Sc2AlGaN4 (Cm)

This crystal was built from ScAlN2 (C2/m; itself made from ScN by substitution) by making a 1 + 1 superlattice of Al and Ga (100) planes ({111} on the underlying cubic axes).

Structure relaxed by PBEsol in the program VASP. Also run on that structure: mBJ (VASP) and PBE (GPAW). Relaxed separately: the machine-learned potential SevenNet-0.

Computing times, on virtual CPUs of a shared server
Method | k-points | One run
PBEsol (VASP) | 8×8×5 | not given
PBE (GPAW) | 8×8×5 | 5.5 min on 2 CPUs
mBJ (VASP) | 8×8×5 | not given
SevenNet-0 | n/a | under 1 s on 1 CPU
One run is the wall time to compute the 8-atom cell from scratch, at fixed geometry with those k-points, plus any analysis of its bands, orbitals and charges, which differs between methods.

Band gap (eV): PBEsol gives 0.91, mBJ gives 2.00, PBE gives 1.00
Formation energy (eV/atom): PBEsol gives −1.356, SevenNet-0 gives −1.269
Volume per atom (Å³): PBEsol gives 10.12, SevenNet-0 gives 10.41
Bulk modulus (GPa): SevenNet-0 gives 214
Harmonic-mean electron mass (m_e): PBEsol gives 0.384
Harmonic-mean hole mass (m_e): PBEsol gives 0.43

In PBEsol the gap is indirect; the valence edge is mainly N p; the conduction edge is mainly Sc d.

At 0 K, SevenNet-0 finds no imaginary vibration in a supercell of 64 atoms.

data_Sc2AlGaN4
_symmetry_space_group_name_H-M 'Cm'
_symmetry_Int_Tables_number 8
_cell_length_a 10.126
_cell_length_b 3.056
_cell_length_c 5.302
_cell_angle_alpha 90
_cell_angle_beta 99.18
_cell_angle_gamma 90
loop_
_atom_site_label
_atom_site_fract_x
_atom_site_fract_y
_atom_site_fract_z
N1 0.9967 0 0.9878
N2 0.4948 0 0.5039
N3 0.7476 0 0.2679
N4 0.2569 0 0.7373
Ga1 0.1287 0 0.3784
Al1 0.8736 0 0.6262
Sc1 0.6251 0 0.8661
Sc2 0.3766 0 0.1323

Sc has 6 N at 2.14 to 2.29 Å; Al has 6 N at 2.07 to 2.13 Å; Ga has 6 N at 2.09 to 2.28 Å.